Relaxed structures: Zr2Nb2CN3

Films of Zr2Nb2CN3 with (11-20) faces were cut to different thicknesses. Each has the bulk's composition, and bare surfaces. The in-plane lattice was held at the bulk's, and all atoms relaxed.

Zr2Nb2CN3 (R3m), relaxed in PBEsol:
{"group": "R3m", "cell": {"a": 3.176, "c": 31.039}, "sites": [["C", "3a", 0, 0, 0.2483], ["N", "3a", 0, 0, 0.0024], ["N", "3a", 0, 0, 0.4996], ["N", "3a", 0, 0, 0.7493], ["Nb", "3a", 0, 0, 0.3765], ["Nb", "3a", 0, 0, 0.8756], ["Zr", "3a", 0, 0, 0.1239], ["Zr", "3a", 0, 0, 0.6243]]}

Zr2Nb2CN3 (R3m), relaxed in r2SCAN+D3(BJ)-ATM:
{"group": "R3m", "cell": {"a": 3.194, "c": 31.21}, "sites": [["C", "3a", 0, 0, 0.2484], ["N", "3a", 0, 0, 0.0023], ["N", "3a", 0, 0, 0.4992], ["N", "3a", 0, 0, 0.7496], ["Nb", "3a", 0, 0, 0.3768], ["Nb", "3a", 0, 0, 0.876], ["Zr", "3a", 0, 0, 0.1237], ["Zr", "3a", 0, 0, 0.624]]}

The (11-20) surface of Zr2Nb2CN3 (R3m), 4.8 Å film, relaxed in r2SCAN:
24
Lattice="10.5871 -0.0004 0 -0.9673 5.4585 0 0 0 16.1758" pbc="T T F"
N 5.281 0.062 6.541
N -0.383 2.792 6.525
Zr 3.437 3.567 6.524
C 7.136 4.03 6.471
Zr 9.155 0.674 6.552
N 2.363 1.437 6.643
Nb 6.202 2.047 6.73
Nb 0.409 4.552 6.75
N 10.549 0.046 8.088
Zr 3.818 0.726 8.088
C 7.698 1.312 8.088
Nb 1.075 1.92 8.088
N 4.774 2.787 8.088
Zr 8.635 3.395 8.088
N 2.009 4.043 8.088
Nb 5.835 4.756 8.088
Nb 6.202 2.047 9.446
Nb 0.409 4.552 9.426
N 2.363 1.437 9.532
N 5.281 0.062 9.635
Zr 9.155 0.674 9.624
N -0.383 2.792 9.65
Zr 3.437 3.567 9.652
C 7.136 4.03 9.705

The (11-20) surface of Zr2Nb2CN3 (R3m), 4.8 Å film, relaxed in PBEsol:
24
Lattice="10.5075 0 0 -0.9598 5.4162 0 0 0 16.1758" pbc="T T F"
N 5.253 0.033 6.543
N -0.378 2.802 6.542
C 7.077 3.995 6.475
Zr 9.088 0.721 6.567
N 2.337 1.373 6.614
Zr 3.407 3.466 6.562
Nb 6.161 2.007 6.721
Nb 0.43 4.615 6.77
N 10.467 0.045 8.088
Zr 3.8 0.69 8.088
C 7.624 1.315 8.088
Nb 1.029 1.952 8.088
N 4.767 2.735 8.088
Zr 8.571 3.395 8.088
N 1.97 4.008 8.088
Nb 5.78 4.709 8.088
Nb 0.43 4.615 9.406
Nb 6.161 2.007 9.455
N 5.253 0.033 9.633
Zr 9.088 0.721 9.609
N 2.337 1.373 9.562
N -0.378 2.802 9.634
Zr 3.407 3.466 9.613
C 7.077 3.995 9.701

The (11-20) surface of Zr2Nb2CN3 (R3m), 4.8 Å film, relaxed in r2SCAN+D3(BJ)-ATM:
24
Lattice="10.5655 -0.0005 0 -0.9654 5.4475 0 0 0 16.1758" pbc="T T F"
N 5.27 0.058 6.541
N -0.382 2.788 6.527
Zr 3.428 3.548 6.524
C 7.121 4.021 6.469
Zr 9.137 0.68 6.551
N 2.358 1.43 6.639
Nb 6.191 2.042 6.729
Nb 0.411 4.554 6.752
N 10.526 0.048 8.088
Zr 3.812 0.719 8.088
C 7.682 1.311 8.088
Nb 1.069 1.923 8.088
N 4.765 2.779 8.088
Zr 8.618 3.392 8.088
N 2.006 4.032 8.088
Nb 5.821 4.747 8.088
Nb 6.191 2.042 9.447
Nb 0.411 4.554 9.424
N 2.358 1.43 9.537
N 5.27 0.058 9.634
Zr 9.137 0.68 9.624
N -0.382 2.788 9.649
Zr 3.428 3.548 9.652
C 7.121 4.021 9.707

The (11-20) surface of Zr2Nb2CN3 (R3m), 6.4 Å film, relaxed in r2SCAN:
32
Lattice="10.5871 -0.0004 0 -0.9673 5.4585 0 0 0 17.7636" pbc="T T F"
Zr 3.343 3.422 6.483
C 7.114 4.003 6.473
N 5.28 0.036 6.593
Zr 9.246 0.715 6.575
N 2.368 1.451 6.648
N -0.371 2.773 6.571
Nb 0.479 4.572 6.739
Nb 6.202 2.103 6.761
Nb 5.815 4.82 7.948
N 10.557 0.044 8.025
Zr 3.813 0.671 8.02
C 7.682 1.336 7.994
Zr 8.626 3.399 8.034
Nb 1.005 2.052 8.14
N 4.765 2.761 8.053
N 2.002 4.047 8.061
Nb 0.521 4.781 9.624
N 5.249 0.032 9.711
Zr 9.11 0.67 9.73
N 2.486 1.318 9.702
N 10.073 2.773 9.738
Zr 3.329 3.4 9.744
Nb 6.298 2.091 9.815
C 7.198 4.066 9.769
Nb 0.963 1.843 11.025
Nb 5.719 4.833 11.002
N 1.884 4.181 11.115
N 0.112 0.043 11.192
N 4.796 2.765 11.171
Zr 8.762 3.444 11.189
Zr 3.826 0.693 11.281
C 7.598 1.274 11.291

The (11-20) surface of Zr2Nb2CN3 (R3m), 6.4 Å film, relaxed in PBEsol:
32
Lattice="10.5075 0 0 -0.9598 5.4162 0 0 0 17.7636" pbc="T T F"
C 7.059 3.972 6.48
N 5.243 0.014 6.576
Zr 9.127 0.744 6.582
N 2.327 1.349 6.628
N -0.358 2.78 6.603
Zr 3.354 3.38 6.561
Nb 6.166 2.043 6.747
Nb 0.477 4.672 6.8
N 10.463 0.068 8.024
Zr 3.809 0.655 8.044
C 7.616 1.33 8.024
N 4.761 2.724 8.047
Zr 8.572 3.392 8.038
N 1.977 4.008 8.041
Nb 5.762 4.748 7.981
Nb 0.986 2.037 8.12
Nb 0.506 4.745 9.644
N 5.24 0.015 9.716
Zr 9.052 0.683 9.726
N 2.457 1.3 9.722
N 9.983 2.776 9.739
Zr 3.329 3.363 9.719
C 7.137 4.039 9.74
Nb 6.242 2.04 9.782
Nb 0.957 1.964 10.964
Nb 5.687 4.751 11.017
N 1.848 4.057 11.135
N 0.122 0.072 11.161
Zr 3.834 0.672 11.203
N 4.763 2.722 11.188
Zr 8.647 3.452 11.181
C 7.539 1.264 11.284

The (11-20) surface of Zr2Nb2CN3 (R3m), 6.4 Å film, relaxed in r2SCAN+D3(BJ)-ATM:
32
Lattice="10.5655 -0.0005 0 -0.9654 5.4475 0 0 0 17.7636" pbc="T T F"
Zr 3.343 3.415 6.487
C 7.098 3.995 6.47
N 5.268 0.03 6.59
Zr 9.219 0.72 6.576
N 2.361 1.437 6.647
N -0.369 2.773 6.574
Nb 0.482 4.575 6.75
Nb 6.189 2.097 6.757
N 10.531 0.046 8.022
Zr 3.808 0.667 8.023
C 7.665 1.336 7.998
Zr 8.609 3.396 8.036
Nb 5.802 4.807 7.959
Nb 1.002 2.046 8.14
N 4.758 2.754 8.056
N 2.001 4.035 8.063
Nb 0.519 4.769 9.624
N 5.24 0.03 9.708
Zr 9.092 0.672 9.727
N 2.484 1.312 9.7
N 10.049 2.77 9.742
Zr 3.325 3.391 9.74
Nb 6.284 2.083 9.805
C 7.182 4.059 9.766
Nb 0.965 1.851 11.014
Nb 5.707 4.821 11.006
N 1.878 4.16 11.117
N 0.113 0.049 11.189
N 4.785 2.754 11.174
Zr 8.736 3.444 11.188
Zr 3.826 0.691 11.277
C 7.581 1.272 11.293

The (11-20) surface of Zr2Nb2CN3 (R3m), 7.9 Å film, relaxed in r2SCAN:
40
Lattice="10.5871 -0.0004 0 -0.9673 5.4585 0 0 0 19.3515" pbc="T T F"
N -0.429 2.701 6.485
Zr 3.329 3.51 6.485
C 7.137 4.01 6.466
N 5.264 0.045 6.565
Zr 9.238 0.696 6.577
N 2.38 1.446 6.664
Nb 6.195 2.072 6.747
Nb 0.454 4.486 6.725
Nb 1.008 2.143 7.946
Nb 5.827 4.796 7.891
Zr 3.798 0.68 7.977
C 7.682 1.336 8
Zr 8.638 3.386 8.016
N 0.037 0.055 8.07
N 4.799 2.746 8.058
N 2.014 4.107 8.126
N 5.253 0.02 9.676
Zr 9.125 0.671 9.676
N 2.345 1.364 9.676
Nb 6.285 2.098 9.676
N -0.445 2.699 9.676
Zr 3.403 3.438 9.676
C 7.143 4.079 9.676
Nb 0.496 4.717 9.676
N 2.014 4.107 11.226
N 0.037 0.055 11.282
N 4.799 2.746 11.293
Zr 8.638 3.386 11.335
Zr 3.798 0.68 11.375
C 7.682 1.336 11.352
Nb 1.008 2.143 11.406
Nb 5.827 4.796 11.461
Nb 6.195 2.072 12.605
Nb 0.454 4.486 12.626
N 2.38 1.446 12.687
N 5.264 0.045 12.787
Zr 9.238 0.696 12.775
N -0.429 2.701 12.866
Zr 3.329 3.51 12.866
C 7.137 4.01 12.885

The (11-20) surface of Zr2Nb2CN3 (R3m), 7.9 Å film, relaxed in PBEsol:
40
Lattice="10.5075 0 0 -0.9598 5.4162 0 0 0 19.3515" pbc="T T F"
N 5.238 0.042 6.539
N -0.416 2.751 6.513
C 7.077 3.989 6.495
Zr 9.15 0.728 6.588
N 2.341 1.361 6.626
Zr 3.346 3.453 6.556
Nb 6.141 2.009 6.759
Nb 0.474 4.593 6.776
Nb 0.99 2.104 7.937
Nb 5.78 4.742 7.933
Zr 3.786 0.648 8.002
C 7.618 1.33 8.029
Zr 8.573 3.373 8.019
N 0.033 0.051 8.079
N 4.763 2.714 8.073
N 1.967 4.041 8.116
Zr 9.064 0.674 9.676
N 2.312 1.339 9.676
Nb 6.219 2.077 9.676
N -0.418 2.713 9.676
Zr 3.337 3.369 9.676
C 7.092 4.052 9.676
Nb 0.529 4.709 9.676
N 4.265 5.412 9.676
N 1.967 4.041 11.236
N 0.033 0.051 11.273
Zr 3.786 0.648 11.349
C 7.618 1.33 11.323
N 4.763 2.714 11.279
Zr 8.573 3.373 11.332
Nb 0.99 2.104 11.415
Nb 5.78 4.742 11.418
Nb 6.141 2.009 12.592
Nb 0.474 4.593 12.575
N 2.341 1.361 12.725
N 5.238 0.042 12.812
Zr 9.15 0.728 12.763
N -0.416 2.751 12.838
Zr 3.346 3.453 12.796
C 7.077 3.989 12.856

The (11-20) surface of Zr2Nb2CN3 (R3m), 7.9 Å film, relaxed in r2SCAN+D3(BJ)-ATM:
40
Lattice="10.5655 -0.0005 0 -0.9654 5.4475 0 0 0 19.3515" pbc="T T F"
N -0.427 2.7 6.486
Zr 3.324 3.5 6.489
C 7.121 4.004 6.47
N 5.254 0.044 6.565
Zr 9.219 0.696 6.578
N 2.374 1.438 6.663
Nb 6.181 2.066 6.749
Nb 0.455 4.487 6.729
Nb 1.003 2.136 7.949
Nb 5.814 4.785 7.9
Zr 3.791 0.677 7.982
C 7.668 1.333 8.003
Zr 8.622 3.382 8.019
N 0.038 0.056 8.073
N 4.788 2.739 8.063
N 2.007 4.095 8.128
N 5.245 0.018 9.676
Zr 9.107 0.671 9.676
N 2.34 1.36 9.676
Nb 6.271 2.093 9.676
N -0.44 2.696 9.676
Zr 3.393 3.425 9.676
C 7.13 4.072 9.676
Nb 0.495 4.713 9.676
N 2.007 4.095 11.223
N 0.038 0.056 11.278
C 7.668 1.333 11.348
N 4.788 2.739 11.289
Zr 8.622 3.382 11.333
Zr 3.791 0.677 11.37
Nb 1.003 2.136 11.403
Nb 5.814 4.785 11.451
Nb 6.181 2.066 12.602
Nb 0.455 4.487 12.623
N 2.374 1.438 12.689
N 5.254 0.044 12.787
Zr 9.219 0.696 12.774
N -0.427 2.7 12.866
Zr 3.324 3.5 12.863
C 7.121 4.004 12.881
